Relaxed structures: CoNi2

Films of CoNi2 with (001) faces were cut to different thicknesses. Each has the bulk's composition, and bare surfaces. The in-plane lattice was held at the bulk's, and all atoms relaxed.

CoNi2 (I41/amd), spin-polarized, relaxed in PBEsol:
{"group": "I4_1/amd", "origin": 2, "cell": {"a": 3.475, "c": 20.671}, "sites": [["Co", "8e", 0, 0.25, 0.2902], ["Ni", "8e", 0, 0.25, 0.1243], ["Ni", "8e", 0, 0.25, 0.7914]]}

The (001) surface of CoNi2 (I41/amd), 5.2 Å film, spin-polarized, relaxed in r2SCAN:
6
Lattice="3.523 0 0 0 3.523 0 0 0 16.5043" pbc="T T F"
Co 0 1.762 6.54
Ni 1.762 0 6.584
Ni 0 0 8.252
Ni 1.762 1.762 8.252
Ni 1.762 0 9.92
Co 0 1.762 9.964

The (001) surface of CoNi2 (I41/amd), 5.2 Å film, spin-polarized, relaxed in PBEsol:
6
Lattice="3.4749 0 0 0 3.4749 0 0 0 16.5043" pbc="T T F"
Co 0 1.737 6.54
Ni 1.737 0 6.573
Ni 0 0 8.252
Ni 1.737 1.737 8.252
Ni 1.737 0 9.931
Co 0 1.737 9.965

The (001) surface of CoNi2 (I41/amd), 10.3 Å film, spin-polarized, relaxed in r2SCAN:
12
Lattice="3.523 0 0 0 3.523 0 0 0 21.6725" pbc="T T F"
Co 0 1.762 6.534
Ni 1.762 0 6.607
Ni 1.762 1.762 8.246
Ni 0 0 8.265
Ni 1.762 0 9.988
Co 0 1.762 10.013
Ni 0 0 11.685
Co 1.762 1.762 11.66
Ni 1.762 0 13.408
Ni 0 1.762 13.426
Ni 0 0 15.065
Co 1.762 1.762 15.138

The (001) surface of CoNi2 (I41/amd), 10.3 Å film, spin-polarized, relaxed in PBEsol:
12
Lattice="3.4749 0 0 0 3.4749 0 0 0 21.6725" pbc="T T F"
Co 0 1.737 6.544
Ni 1.737 0 6.574
Ni 0 0 8.237
Ni 1.737 1.737 8.223
Ni 1.737 0 9.98
Co 0 1.737 10.015
Ni 0 0 11.693
Co 1.737 1.737 11.658
Ni 1.737 0 13.435
Ni 0 1.737 13.45
Ni 0 0 15.099
Co 1.737 1.737 15.128

The (001) surface of CoNi2 (I41/amd), 15.5 Å film, spin-polarized, relaxed in r2SCAN:
18
Lattice="3.523 0 0 0 3.523 0 0 0 26.8407" pbc="T T F"
Ni 1.762 0 6.634
Co 0 1.762 6.557
Ni 0 0 8.287
Ni 1.762 1.762 8.273
Ni 1.762 0 10.011
Co 0 1.762 10.031
Ni 0 0 11.707
Co 1.762 1.762 11.675
Ni 1.762 0 13.411
Ni 0 1.762 13.43
Ni 0 0 15.134
Co 1.762 1.762 15.165
Co 1.762 0 16.81
Ni 0 1.762 16.83
Ni 0 0 18.554
Ni 1.762 1.762 18.568
Ni 0 1.762 20.207
Co 1.762 0 20.284

The (001) surface of CoNi2 (I41/amd), 15.5 Å film, spin-polarized, relaxed in PBEsol:
18
Lattice="3.4749 0 0 0 3.4749 0 0 0 26.8407" pbc="T T F"
Co 0 1.737 6.545
Ni 1.737 0 6.573
Ni 0 0 8.239
Ni 1.737 1.737 8.224
Ni 1.737 0 9.981
Co 0 1.737 10.013
Ni 0 0 11.694
Co 1.737 1.737 11.666
Ni 1.737 0 13.406
Ni 0 1.737 13.434
Ni 0 0 15.147
Co 1.737 1.737 15.175
Co 1.737 0 16.827
Ni 0 1.737 16.86
Ni 0 0 18.602
Ni 1.737 1.737 18.617
Co 1.737 0 20.296
Ni 0 1.737 20.267

The (001) surface of CoNi2 (I41/amd), 20.7 Å film, spin-polarized, relaxed in r2SCAN:
24
Lattice="3.523 0 0 0 3.523 0 0 0 32.0089" pbc="T T F"
Ni 1.762 0 6.639
Co 0 1.762 6.563
Ni 0 0 8.296
Ni 1.762 1.762 8.282
Ni 1.762 0 10.023
Co 0 1.762 10.043
Ni 0 0 11.721
Co 1.762 1.762 11.69
Ni 1.762 0 13.428
Ni 0 1.762 13.446
Ni 0 0 15.153
Co 1.762 1.762 15.182
Co 1.762 0 16.827
Ni 0 1.762 16.855
Ni 0 0 18.563
Ni 1.762 1.762 18.581
Co 1.762 0 20.319
Ni 0 1.762 20.288
Co 0 0 21.966
Ni 1.762 1.762 21.986
Ni 1.762 0 23.727
Ni 0 1.762 23.713
Co 0 0 25.446
Ni 1.762 1.762 25.37

The (001) surface of CoNi2 (I41/amd), 20.7 Å film, spin-polarized, relaxed in PBEsol:
24
Lattice="3.4749 0 0 0 3.4749 0 0 0 32.0089" pbc="T T F"
Ni 1.737 0 6.579
Co 0 1.737 6.55
Ni 0 0 8.243
Ni 1.737 1.737 8.228
Ni 1.737 0 9.984
Co 0 1.737 10.016
Ni 0 0 11.695
Co 1.737 1.737 11.668
Ni 1.737 0 13.409
Ni 0 1.737 13.437
Ni 0 0 15.149
Co 1.737 1.737 15.173
Co 1.737 0 16.836
Ni 0 1.737 16.86
Ni 0 0 18.572
Ni 1.737 1.737 18.6
Co 1.737 0 20.341
Ni 0 1.737 20.314
Co 0 0 21.993
Ni 1.737 1.737 22.025
Ni 1.737 0 23.781
Ni 0 1.737 23.766
Ni 1.737 1.737 25.43
Co 0 0 25.459
